Relaxed structures: TiO2

Films of TiO2 with (001) faces were cut to different thicknesses. Each has the bulk's composition, and bare surfaces. The in-plane lattice was held at the bulk's, and all atoms relaxed.

The (001) surface of TiO2 (Pnma), 4.5 Å film, relaxed in PBE (VASP):
6
Lattice="5.9814 0 0 0 3.7728 0 0 0 16.0435" pbc="T T F"
O 5.885 2.83 6.414
Ti 5.884 0.943 6.99
O 1.397 0.943 8.023
O 4.388 0.943 8.021
Ti 2.894 0.943 9.053
O 2.894 2.83 9.63

The (001) surface of TiO2 (Pnma), 9.1 Å film, relaxed in PBE (VASP):
12
Lattice="5.9814 0 0 0 3.7728 0 0 0 20.577" pbc="T T F"
O 5.962 2.83 6.415
Ti 5.964 0.943 6.99
O 1.447 0.943 8.048
O 4.493 0.943 8.048
Ti 2.974 0.943 9.05
O 2.955 2.83 9.538
O 3.027 0.943 11.039
Ti 3.008 2.83 11.527
O 1.488 2.83 12.529
O 4.534 2.83 12.529
Ti 0.018 2.83 13.587
O 0.019 0.943 14.162

The (001) surface of TiO2 (Pnma), 13.6 Å film, relaxed in PBE (VASP):
18
Lattice="5.9814 0 0 0 3.7728 0 0 0 25.1106" pbc="T T F"
O 5.917 2.83 6.412
Ti 5.927 0.943 6.987
O 1.411 0.943 8.033
O 4.456 0.943 8.055
Ti 2.94 0.943 9.048
O 2.86 2.83 9.535
O 3.11 0.943 11.035
Ti 3.002 2.83 11.524
O 1.486 2.83 12.49
O 4.476 2.83 12.621
Ti 0.012 2.83 13.587
O 0.12 0.943 14.076
O 5.851 2.83 15.575
Ti 5.93 0.943 16.062
O 1.466 0.943 17.055
O 4.402 0.943 17.078
Ti 2.937 0.943 18.124
O 2.927 2.83 18.699

The (001) surface of TiO2 (Pnma), 18.1 Å film, relaxed in PBE (VASP):
24
Lattice="5.9814 0 0 0 3.7728 0 0 0 29.6441" pbc="T T F"
O 5.923 2.83 6.411
Ti 5.933 0.943 6.985
O 1.415 0.943 8.032
O 4.458 0.943 8.052
Ti 2.946 0.943 9.047
O 2.853 2.83 9.535
O 3.156 0.943 11.03
Ti 3.033 2.83 11.52
O 1.523 2.83 12.488
O 4.515 2.83 12.617
Ti 0.042 2.83 13.586
O 0.184 0.943 14.074
O 5.798 2.83 15.57
Ti 5.94 0.943 16.058
O 1.466 0.943 17.028
O 4.458 0.943 17.156
Ti 2.949 0.943 18.124
O 2.826 2.83 18.615
O 3.128 0.943 20.109
Ti 3.035 2.83 20.597
O 1.523 2.83 21.592
O 4.567 2.83 21.612
Ti 0.048 2.83 22.659
O 0.059 0.943 23.233
